Relaxed structures: TiWO5

A uniaxial stress strained TiWO5 along [010]. Positive strain is tensile. Indices refer to the conventional cell of the ordered crystal (Pmn21). The atoms and the rest of the lattice relaxed, so that the only stress is the imposed one.

TiWO5 (Pmn21), -2% uniaxial strain along [010], relaxed in PBE:
{"group": "Pmn2_1", "cell": {"a": 3.808, "b": 3.861, "c": 12.719}, "sites": [["O", "2a", 0, 0.0099, 0.6729], ["O", "2a", 0, 0.4787, 0.1522], ["O", "2a", 0, 0.5021, 0.8546], ["O", "2a", 0, 0.9874, 0.0086], ["O", "2a", 0, 0.9983, 0.3072], ["Ti", "2a", 0, 0.9423, 0.8545], ["W", "2a", 0, 0.9372, 0.1501]]}

TiWO5 (Pmn21), -1% uniaxial strain along [010], relaxed in PBE:
{"group": "Pmn2_1", "cell": {"a": 3.805, "b": 3.9, "c": 12.687}, "sites": [["O", "2a", 0, 0.0116, 0.6732], ["O", "2a", 0, 0.4781, 0.152], ["O", "2a", 0, 0.5034, 0.8543], ["O", "2a", 0, 0.9865, 0.0087], ["O", "2a", 0, 0.9986, 0.3073], ["Ti", "2a", 0, 0.9375, 0.8543], ["W", "2a", 0, 0.9303, 0.1502]]}

TiWO5 (Pmn21), +1% uniaxial strain along [010], relaxed in PBE:
{"group": "Pmn2_1", "cell": {"a": 3.798, "b": 3.979, "c": 12.624}, "sites": [["O", "2a", 0, 0.0145, 0.6737], ["O", "2a", 0, 0.4786, 0.1516], ["O", "2a", 0, 0.5062, 0.8539], ["O", "2a", 0, 0.9851, 0.0088], ["O", "2a", 0, 0.9994, 0.3075], ["Ti", "2a", 0, 0.9289, 0.8539], ["W", "2a", 0, 0.919, 0.1506]]}

TiWO5 (Pmn21), +2% uniaxial strain along [010], relaxed in PBE:
{"group": "Pmn2_1", "cell": {"a": 3.796, "b": 4.018, "c": 12.592}, "sites": [["O", "2a", 0, 0.0158, 0.6739], ["O", "2a", 0, 0.4794, 0.1514], ["O", "2a", 0, 0.5077, 0.8537], ["O", "2a", 0, 0.9846, 0.0089], ["O", "2a", 0, 0.9999, 0.3076], ["Ti", "2a", 0, 0.9251, 0.8538], ["W", "2a", 0, 0.9142, 0.1507]]}

TiWO5 (Pmn21), +2% uniaxial strain along [010], other dimensions held, relaxed in PBE:
{"group": "Pmn2_1", "cell": {"a": 3.802, "b": 4.018, "c": 12.656}, "sites": [["O", "2a", 0, 0.0152, 0.6739], ["O", "2a", 0, 0.481, 0.1513], ["O", "2a", 0, 0.5095, 0.8541], ["O", "2a", 0, 0.985, 0.0092], ["O", "2a", 0, 0.9997, 0.3071], ["Ti", "2a", 0, 0.9269, 0.8539], ["W", "2a", 0, 0.9161, 0.1505]]}
